Relaxed structures: CuSnZn2O4

Biaxial strain was applied to CuSnZn2O4 in the (001) plane. Positive strain is tensile. Indices refer to the conventional cell of the ordered crystal (C2/m). The atoms and the rest of the lattice relaxed, so that the only stress is the imposed one.

CuSnZn2O4 (C2/m), -1.5% biaxial strain in the (001) plane, relaxed in PBE (VASP):
{"group": "C2/m", "cell": {"a": 11.571, "b": 3.25, "c": 6.296, "beta": 118.11}, "sites": [["Cu", "2a", 0, 0, 0], ["O", "4i", 0.0399, 0, 0.3269], ["O", "4i", 0.1965, 0.5, 0.7807], ["Sn", "2d", 0, 0.5, 0.5], ["Zn", "4i", 0.1949, 0.5, 0.1277]]}

CuSnZn2O4 (C2/m), -0.75% biaxial strain in the (001) plane, relaxed in PBE (VASP):
{"group": "C2/m", "cell": {"a": 11.661, "b": 3.275, "c": 6.305, "beta": 118.85}, "sites": [["Cu", "2a", 0, 0, 0], ["O", "4i", 0.0369, 0, 0.3253], ["O", "4i", 0.1977, 0.5, 0.7806], ["Sn", "2d", 0, 0.5, 0.5], ["Zn", "4i", 0.1951, 0.5, 0.1261]]}

CuSnZn2O4 (C2/m), +0.75% biaxial strain in the (001) plane, relaxed in PBE (VASP):
{"group": "C2/m", "cell": {"a": 11.837, "b": 3.324, "c": 6.316, "beta": 120.15}, "sites": [["Cu", "2a", 0, 0, 0], ["O", "4i", 0.0316, 0, 0.3224], ["O", "4i", 0.1997, 0.5, 0.7805], ["Sn", "2d", 0, 0.5, 0.5], ["Zn", "4i", 0.196, 0.5, 0.1243]]}

CuSnZn2O4 (C2/m), +1.5% biaxial strain in the (001) plane, relaxed in PBE (VASP):
{"group": "C2/m", "cell": {"a": 11.925, "b": 3.349, "c": 6.32, "beta": 120.75}, "sites": [["Cu", "2a", 0, 0, 0], ["O", "4i", 0.0291, 0, 0.3208], ["O", "4i", 0.2005, 0.5, 0.7805], ["Sn", "2d", 0, 0.5, 0.5], ["Zn", "4i", 0.1967, 0.5, 0.1239]]}

CuSnZn2O4 (C2/m), +1.5% biaxial strain in the (001) plane, other dimensions held, relaxed in PBE (VASP):
{"group": "C2/m", "cell": {"a": 11.925, "b": 3.349, "c": 6.334, "beta": 119.88}, "sites": [["Cu", "2a", 0, 0, 0], ["O", "4i", 0.0299, 0, 0.3206], ["O", "4i", 0.1992, 0.5, 0.7799], ["Sn", "2d", 0, 0.5, 0.5], ["Zn", "4i", 0.1981, 0.5, 0.1252]]}
